Relaxed structures: Ni2GeSi

Films of Ni2GeSi with (110) faces were cut to different thicknesses. Each has the bulk's composition, and bare surfaces. Indices refer to the conventional cell of the ordered crystal (Pmm2). On the tetragonal axes of the simpler crystal in which Si and Ge aren't told apart, (110) is of the type {110}. The in-plane lattice was held at the bulk's, and all atoms relaxed.

Ni2GeSi (Pmm2), relaxed in LDA (CP2K):
{"group": "Pmm2", "cell": {"a": 3.1, "b": 3.216, "c": 4.683}, "sites": [["Ge", "1a", 0, 0, 0.1615], ["Ni", "1a", 0, 0, 0.6579], ["Ni", "1d", 0.5, 0.5, 0.3477], ["Si", "1d", 0.5, 0.5, 0.8329]]}

The (110) surface of Ni2GeSi (Pmm2), 4.6 Å film, relaxed in PBE (VASP):
8
Lattice="4.8017 0 0 0 4.5755 0 0 0 15.2844" pbc="T T F"
Ge 4.033 2.447 6.311
Ni 1.617 2.447 6.489
Si 0.788 0.159 6.636
Ni 3.165 0.159 6.684
Si 0.788 2.447 8.648
Ni 3.165 2.447 8.601
Ni 1.617 0.159 8.795
Ge 4.033 0.159 8.974

The (110) surface of Ni2GeSi (Pmm2), 4.6 Å film, relaxed in LDA (CP2K):
8
Lattice="4.6836 0 0 0 4.467 0 0 0 15.2844" pbc="T T F"
Ge 3.929 2.389 6.358
Si 0.767 0.155 6.606
Ni 1.588 2.389 6.559
Ni 3.083 0.155 6.69
Ni 3.083 2.389 8.594
Ni 1.588 0.155 8.726
Si 0.767 2.389 8.679
Ge 3.929 0.155 8.926

The (110) surface of Ni2GeSi (Pmm2), 6.9 Å film, relaxed in PBE (VASP):
12
Lattice="4.8017 0 0 0 4.5755 0 0 0 17.5688" pbc="T T F"
Ge 4.016 2.495 6.368
Si 0.803 0.207 6.529
Ni 3.152 0.207 6.555
Ni 1.621 2.495 6.642
Ni 1.62 0.212 8.784
Ge 4.034 0.212 8.784
Si 0.775 2.5 8.784
Ni 3.195 2.5 8.784
Ni 1.621 2.505 10.927
Si 0.803 0.217 11.039
Ni 3.152 0.217 11.013
Ge 4.016 2.504 11.201

The (110) surface of Ni2GeSi (Pmm2), 6.9 Å film, relaxed in LDA (CP2K):
12
Lattice="4.6836 0 0 0 4.467 0 0 0 17.5688" pbc="T T F"
Ge 3.913 2.437 6.417
Si 0.783 0.202 6.562
Ni 3.067 0.202 6.627
Ni 1.596 2.435 6.699
Ni 1.587 0.207 8.784
Ge 3.93 0.207 8.784
Si 0.757 2.44 8.784
Ni 3.11 2.44 8.784
Ni 3.067 0.211 10.941
Ni 1.596 2.445 10.869
Si 0.783 0.212 11.007
Ge 3.913 2.444 11.152

The (110) surface of Ni2GeSi (Pmm2), 9.1 Å film, relaxed in PBE (VASP):
16
Lattice="4.8017 0 0 0 4.5755 0 0 0 19.8532" pbc="T T F"
Ge 4.015 2.544 6.298
Si 0.809 0.256 6.572
Ni 3.134 0.256 6.596
Ni 1.624 2.544 6.576
Si 0.784 2.548 8.702
Ni 3.178 2.548 8.743
Ge 4.038 0.26 8.781
Ni 1.624 0.26 8.914
Ni 1.624 2.558 10.939
Ni 3.178 0.27 11.11
Ge 4.038 2.557 11.072
Si 0.784 0.27 11.152
Ni 1.624 0.274 13.278
Si 0.809 2.562 13.281
Ni 3.134 2.561 13.257
Ge 4.015 0.274 13.555

The (110) surface of Ni2GeSi (Pmm2), 9.1 Å film, relaxed in LDA (CP2K):
16
Lattice="4.6836 0 0 0 4.467 0 0 0 19.8532" pbc="T T F"
Ge 3.91 2.494 6.379
Si 0.787 0.26 6.623
Ni 3.05 0.261 6.694
Ni 1.595 2.493 6.665
Si 0.769 2.494 8.744
Ge 3.933 0.26 8.816
Ni 3.093 2.493 8.766
Ni 1.596 0.261 8.929
Ni 1.596 2.49 10.925
Ge 3.933 2.491 11.037
Si 0.769 0.257 11.109
Ni 3.093 0.257 11.087
Ni 1.595 0.257 13.188
Si 0.787 2.491 13.231
Ni 3.05 2.49 13.159
Ge 3.91 0.257 13.474
